Relaxed structures: Na2BeGeSe4

In Na2BeGeSe4, one Ge atom in 4 was replaced by Al, Si or Bi. All runs used one cell of 32 atoms, in which the atoms and the lattice relaxed.

Al substituting for Ge in Na2BeGeSe4 (I-4), 1 in 4, relaxed in r2SCAN:
{"group": "I-4", "cell": {"a": 9.333, "c": 17.621}, "sites": [["Al", "2b", 0, 0, 0.5], ["Be", "8g", 0.2441, 0.2538, 0.1261], ["Ge", "2a", 0, 0, 0], ["Ge", "2c", 0, 0.5, 0.25], ["Ge", "2d", 0, 0.5, 0.75], ["Na", "4e", 0, 0, 0.2641], ["Na", "4f", 0, 0.5, 0.003], ["Na", "8g", 0.2489, 0.2495, 0.3866], ["Se", "8g", 0.0333, 0.2797, 0.1846], ["Se", "8g", 0.0386, 0.2884, 0.6785], ["Se", "8g", 0.0418, 0.7828, 0.4326], ["Se", "8g", 0.0427, 0.7849, 0.9327]]}

Al substituting for Ge in Na2BeGeSe4 (I-4), 1 in 4, relaxed in PBEsol:
{"group": "I-4", "cell": {"a": 9.371, "c": 17.068}, "sites": [["Al", "2b", 0, 0, 0.5], ["Be", "8g", 0.2442, 0.2543, 0.1264], ["Ge", "2a", 0, 0, 0], ["Ge", "2c", 0, 0.5, 0.25], ["Ge", "2d", 0, 0.5, 0.75], ["Na", "4e", 0, 0, 0.266], ["Na", "4f", 0, 0.5, 0.003], ["Na", "8g", 0.2496, 0.7497, 0.1127], ["Se", "8g", 0.0341, 0.2785, 0.1841], ["Se", "8g", 0.0389, 0.2881, 0.6766], ["Se", "8g", 0.041, 0.7822, 0.4315], ["Se", "8g", 0.044, 0.7838, 0.9318]]}

Si substituting for Ge in Na2BeGeSe4 (I-4), 1 in 4, relaxed in r2SCAN:
{"group": "I-4", "cell": {"a": 9.258, "c": 17.922}, "sites": [["Be", "8g", 0.2479, 0.2487, 0.6246], ["Ge", "2a", 0, 0, 0], ["Ge", "2c", 0, 0.5, 0.25], ["Ge", "2d", 0, 0.5, 0.75], ["Na", "4e", 0, 0, 0.2462], ["Na", "4f", 0, 0.5, 0.0072], ["Na", "8g", 0.2478, 0.7499, 0.6211], ["Se", "8g", 0.0373, 0.287, 0.1792], ["Se", "8g", 0.0374, 0.2837, 0.6821], ["Se", "8g", 0.0379, 0.7925, 0.434], ["Se", "8g", 0.0395, 0.7833, 0.9325], ["Si", "2b", 0, 0, 0.5]]}

Si substituting for Ge in Na2BeGeSe4 (I-4), 1 in 4, relaxed in PBEsol:
{"group": "I-4", "cell": {"a": 9.286, "c": 17.471}, "sites": [["Be", "8g", 0.2481, 0.2484, 0.6246], ["Ge", "2a", 0, 0, 0], ["Ge", "2c", 0, 0.5, 0.25], ["Ge", "2d", 0, 0.5, 0.75], ["Na", "4e", 0, 0, 0.2472], ["Na", "4f", 0, 0.5, 0.006], ["Na", "8g", 0.2487, 0.7497, 0.621], ["Se", "8g", 0.0374, 0.2836, 0.6805], ["Se", "8g", 0.0381, 0.792, 0.4329], ["Se", "8g", 0.0382, 0.2862, 0.1783], ["Se", "8g", 0.0402, 0.783, 0.9312], ["Si", "2b", 0, 0, 0.5]]}

Bi substituting for Ge in Na2BeGeSe4 (I-4), 1 in 4, spin-polarized, relaxed in r2SCAN:
{"group": "I-4", "cell": {"a": 9.295, "c": 18.605}, "sites": [["Be", "8g", 0.2372, 0.2457, 0.1281], ["Bi", "2b", 0, 0, 0.5], ["Ge", "2a", 0, 0, 0], ["Ge", "2c", 0, 0.5, 0.25], ["Ge", "2d", 0, 0.5, 0.75], ["Na", "4e", 0, 0, 0.2682], ["Na", "4f", 0, 0.5, 0.5101], ["Na", "8g", 0.2433, 0.2459, 0.8623], ["Se", "8g", 0.0369, 0.2753, 0.1913], ["Se", "8g", 0.037, 0.758, 0.4203], ["Se", "8g", 0.0377, 0.7888, 0.9309], ["Se", "8g", 0.044, 0.2906, 0.6802]]}

Bi substituting for Ge in Na2BeGeSe4 (I-4), 1 in 4, spin-polarized, relaxed in PBEsol:
{"group": "I-4", "cell": {"a": 9.321, "c": 18.147}, "sites": [["Be", "8g", 0.238, 0.2455, 0.1279], ["Bi", "2b", 0, 0, 0.5], ["Ge", "2a", 0, 0, 0], ["Ge", "2c", 0, 0.5, 0.25], ["Ge", "2d", 0, 0.5, 0.75], ["Na", "4e", 0, 0, 0.268], ["Na", "4f", 0, 0.5, 0.508], ["Na", "8g", 0.2427, 0.2472, 0.86], ["Se", "8g", 0.0368, 0.7594, 0.418], ["Se", "8g", 0.0373, 0.2753, 0.1901], ["Se", "8g", 0.0377, 0.7878, 0.9299], ["Se", "8g", 0.0454, 0.2896, 0.6794]]}
